Relaxed structures: Ba2Ge2AsP3

A uniaxial stress strained Ba2Ge2AsP3 along [001]. Positive strain is tensile. Indices refer to the conventional cell of the ordered crystal (C2). On the tetragonal axes of the simpler crystal in which As and P aren't told apart, [001] is of the type <100>. The atoms and the rest of the lattice relaxed, so that the only stress is the imposed one.

Ba2Ge2AsP3 (C2), relaxed in HSE06 (VASP):
{"group": "C2", "cell": {"a": 10.768, "b": 7.217, "c": 7.274, "beta": 131.52}, "sites": [["As", "2b", 0, 0.7815, 0.5], ["Ba", "4c", 0.1273, 0.1309, 0.3742], ["Ge", "4c", 0.1285, 0.6216, 0.8844], ["P", "2a", 0, 0.4683, 0], ["P", "4c", 0.248, 0.3726, 0.8447]]}

Ba2Ge2AsP3 (C2), relaxed in vdW-DF-C09 (SIESTA):
{"group": "C2", "cell": {"a": 10.628, "b": 7.305, "c": 7.363, "beta": 133.39}, "sites": [["As", "2b", 0, 0.7876, 0.5], ["Ba", "4c", 0.1264, 0.1294, 0.3746], ["Ge", "4c", 0.1285, 0.6216, 0.8854], ["P", "2a", 0, 0.4613, 0], ["P", "4c", 0.2484, 0.3745, 0.8382]]}

Ba2Ge2AsP3 (C2), -1.6% uniaxial strain along [001], relaxed in HSE06 (VASP):
{"group": "C2", "cell": {"a": 10.733, "b": 7.256, "c": 7.157, "beta": 130.85}, "sites": [["As", "2b", 0, 0.7824, 0.5], ["Ba", "4c", 0.1299, 0.131, 0.3765], ["Ge", "4c", 0.1295, 0.6217, 0.8853], ["P", "2a", 0, 0.4679, 0], ["P", "4c", 0.2476, 0.3722, 0.8434]]}

Ba2Ge2AsP3 (C2), -1.6% uniaxial strain along [001], relaxed in PBEsol (GPAW):
{"group": "C2", "cell": {"a": 10.603, "b": 7.293, "c": 7.18, "beta": 132.01}, "sites": [["As", "2b", 0, 0.7853, 0.5], ["Ba", "4c", 0.1297, 0.1301, 0.3773], ["Ge", "4c", 0.1299, 0.6216, 0.8862], ["P", "2a", 0, 0.4642, 0], ["P", "4c", 0.2481, 0.3735, 0.8404]]}

Ba2Ge2AsP3 (C2), -1.6% uniaxial strain along [001], relaxed in r2SCAN (VASP):
{"group": "C2", "cell": {"a": 10.739, "b": 7.286, "c": 7.187, "beta": 131.11}, "sites": [["As", "2b", 0, 0.7819, 0.5], ["Ba", "4c", 0.1295, 0.1307, 0.3764], ["Ge", "4c", 0.1295, 0.6216, 0.8853], ["P", "2a", 0, 0.4686, 0], ["P", "4c", 0.2479, 0.3725, 0.8442]]}

Ba2Ge2AsP3 (C2), -1.6% uniaxial strain along [001], relaxed in vdW-DF-C09 (SIESTA):
{"group": "C2", "cell": {"a": 10.575, "b": 7.356, "c": 7.244, "beta": 132.79}, "sites": [["As", "2b", 0, 0.7883, 0.5], ["Ba", "4c", 0.1288, 0.1294, 0.3768], ["Ge", "4c", 0.13, 0.6217, 0.8866], ["P", "2a", 0, 0.4612, 0], ["P", "4c", 0.248, 0.3741, 0.8369]]}

Ba2Ge2AsP3 (C2), -0.8% uniaxial strain along [001], relaxed in HSE06 (VASP):
{"group": "C2", "cell": {"a": 10.75, "b": 7.237, "c": 7.215, "beta": 131.19}, "sites": [["As", "2b", 0, 0.7819, 0.5], ["Ba", "4c", 0.1286, 0.1309, 0.3753], ["Ge", "4c", 0.129, 0.6217, 0.8848], ["P", "2a", 0, 0.4681, 0], ["P", "4c", 0.2478, 0.3724, 0.844]]}

Ba2Ge2AsP3 (C2), -0.8% uniaxial strain along [001], relaxed in PBEsol (GPAW):
{"group": "C2", "cell": {"a": 10.624, "b": 7.269, "c": 7.238, "beta": 132.33}, "sites": [["As", "2b", 0, 0.7848, 0.5], ["Ba", "4c", 0.1284, 0.1301, 0.3761], ["Ge", "4c", 0.1292, 0.6216, 0.8856], ["P", "2a", 0, 0.4644, 0], ["P", "4c", 0.2482, 0.3737, 0.841]]}

Ba2Ge2AsP3 (C2), -0.8% uniaxial strain along [001], relaxed in r2SCAN (VASP):
{"group": "C2", "cell": {"a": 10.758, "b": 7.266, "c": 7.246, "beta": 131.44}, "sites": [["As", "2b", 0, 0.7815, 0.5], ["Ba", "4c", 0.1283, 0.1306, 0.3753], ["Ge", "4c", 0.129, 0.6216, 0.8849], ["P", "2a", 0, 0.4687, 0], ["P", "4c", 0.248, 0.3727, 0.8447]]}

Ba2Ge2AsP3 (C2), -0.8% uniaxial strain along [001], relaxed in vdW-DF-C09 (SIESTA):
{"group": "C2", "cell": {"a": 10.604, "b": 7.331, "c": 7.303, "beta": 133.11}, "sites": [["As", "2b", 0, 0.7879, 0.5], ["Ba", "4c", 0.1277, 0.1293, 0.3759], ["Ge", "4c", 0.1293, 0.6217, 0.8862], ["P", "2a", 0, 0.4612, 0], ["P", "4c", 0.2482, 0.3744, 0.8375]]}

Ba2Ge2AsP3 (C2), +0.8% uniaxial strain along [001], relaxed in HSE06 (VASP):
{"group": "C2", "cell": {"a": 10.786, "b": 7.198, "c": 7.332, "beta": 131.84}, "sites": [["As", "2b", 0, 0.781, 0.5], ["Ba", "4c", 0.126, 0.1309, 0.373], ["Ge", "4c", 0.128, 0.6216, 0.884], ["P", "2a", 0, 0.4685, 0], ["P", "4c", 0.2482, 0.3728, 0.8453]]}

Ba2Ge2AsP3 (C2), +0.8% uniaxial strain along [001], relaxed in PBEsol (GPAW):
{"group": "C2", "cell": {"a": 10.669, "b": 7.223, "c": 7.355, "beta": 132.95}, "sites": [["As", "2b", 0, 0.7839, 0.5], ["Ba", "4c", 0.1257, 0.1301, 0.3736], ["Ge", "4c", 0.1279, 0.6216, 0.8845], ["P", "2a", 0, 0.4647, 0], ["P", "4c", 0.2485, 0.374, 0.8422]]}

Ba2Ge2AsP3 (C2), +0.8% uniaxial strain along [001], relaxed in r2SCAN (VASP):
{"group": "C2", "cell": {"a": 10.797, "b": 7.226, "c": 7.363, "beta": 132.08}, "sites": [["As", "2b", 0, 0.7807, 0.5], ["Ba", "4c", 0.1258, 0.1305, 0.373], ["Ge", "4c", 0.1278, 0.6216, 0.884], ["P", "2a", 0, 0.469, 0], ["P", "4c", 0.2483, 0.373, 0.846]]}

Ba2Ge2AsP3 (C2), +0.8% uniaxial strain along [001], relaxed in vdW-DF-C09 (SIESTA):
{"group": "C2", "cell": {"a": 10.655, "b": 7.281, "c": 7.421, "beta": 133.69}, "sites": [["As", "2b", 0, 0.7872, 0.5], ["Ba", "4c", 0.1251, 0.1294, 0.3735], ["Ge", "4c", 0.1279, 0.6216, 0.8849], ["P", "2a", 0, 0.4614, 0], ["P", "4c", 0.2485, 0.3747, 0.8389]]}

Ba2Ge2AsP3 (C2), +1.6% uniaxial strain along [001], relaxed in HSE06 (VASP):
{"group": "C2", "cell": {"a": 10.813, "b": 7.182, "c": 7.39, "beta": 132.11}, "sites": [["As", "2b", 0, 0.7805, 0.5], ["Ba", "4c", 0.1247, 0.1309, 0.3717], ["Ge", "4c", 0.1275, 0.6216, 0.8836], ["P", "2a", 0, 0.4688, 0], ["P", "4c", 0.2483, 0.3729, 0.8461]]}

Ba2Ge2AsP3 (C2), +1.6% uniaxial strain along [001], relaxed in PBEsol (GPAW):
{"group": "C2", "cell": {"a": 10.693, "b": 7.201, "c": 7.413, "beta": 133.25}, "sites": [["As", "2b", 0, 0.7835, 0.5], ["Ba", "4c", 0.1244, 0.13, 0.3723], ["Ge", "4c", 0.1273, 0.6216, 0.884], ["P", "2a", 0, 0.4649, 0], ["P", "4c", 0.2486, 0.3742, 0.8428]]}

Ba2Ge2AsP3 (C2), +1.6% uniaxial strain along [001], relaxed in r2SCAN (VASP):
{"group": "C2", "cell": {"a": 10.817, "b": 7.206, "c": 7.421, "beta": 132.39}, "sites": [["As", "2b", 0, 0.7804, 0.5], ["Ba", "4c", 0.1246, 0.1305, 0.3718], ["Ge", "4c", 0.1272, 0.6216, 0.8835], ["P", "2a", 0, 0.4691, 0], ["P", "4c", 0.2484, 0.3732, 0.8466]]}

Ba2Ge2AsP3 (C2), +1.6% uniaxial strain along [001], relaxed in vdW-DF-C09 (SIESTA):
{"group": "C2", "cell": {"a": 10.681, "b": 7.257, "c": 7.48, "beta": 133.97}, "sites": [["As", "2b", 0, 0.7869, 0.5], ["Ba", "4c", 0.1239, 0.1293, 0.3722], ["Ge", "4c", 0.1272, 0.6217, 0.8842], ["P", "2a", 0, 0.4616, 0], ["P", "4c", 0.2486, 0.3747, 0.8395]]}

Ba2Ge2AsP3 (C2), +1.6% uniaxial strain along [001], other dimensions held, relaxed in HSE06 (VASP):
{"group": "C2", "cell": {"a": 10.845, "b": 7.217, "c": 7.39, "beta": 131.97}, "sites": [["As", "2b", 0, 0.7799, 0.5], ["Ba", "4c", 0.1252, 0.131, 0.3722], ["Ge", "4c", 0.1277, 0.6216, 0.8838], ["P", "2a", 0, 0.4694, 0], ["P", "4c", 0.2482, 0.3728, 0.8465]]}

Ba2Ge2AsP3 (C2), +1.6% uniaxial strain along [001], other dimensions held, relaxed in PBEsol (GPAW):
{"group": "C2", "cell": {"a": 10.725, "b": 7.246, "c": 7.413, "beta": 133.09}, "sites": [["As", "2b", 0, 0.7828, 0.5], ["Ba", "4c", 0.125, 0.1301, 0.3728], ["Ge", "4c", 0.1276, 0.6215, 0.8843], ["P", "2a", 0, 0.4657, 0], ["P", "4c", 0.2485, 0.3741, 0.8434]]}

Ba2Ge2AsP3 (C2), +1.6% uniaxial strain along [001], other dimensions held, relaxed in r2SCAN (VASP):
{"group": "C2", "cell": {"a": 10.854, "b": 7.245, "c": 7.421, "beta": 132.22}, "sites": [["As", "2b", 0, 0.7797, 0.5], ["Ba", "4c", 0.1251, 0.1306, 0.3722], ["Ge", "4c", 0.1276, 0.6216, 0.8838], ["P", "2a", 0, 0.4699, 0], ["P", "4c", 0.2483, 0.373, 0.8471]]}

Ba2Ge2AsP3 (C2), +1.6% uniaxial strain along [001], other dimensions held, relaxed in vdW-DF-C09 (SIESTA):
{"group": "C2", "cell": {"a": 10.706, "b": 7.306, "c": 7.48, "beta": 133.84}, "sites": [["As", "2b", 0, 0.7862, 0.5], ["Ba", "4c", 0.1245, 0.1295, 0.3727], ["Ge", "4c", 0.1275, 0.6216, 0.8844], ["P", "2a", 0, 0.4624, 0], ["P", "4c", 0.2486, 0.3746, 0.8401]]}
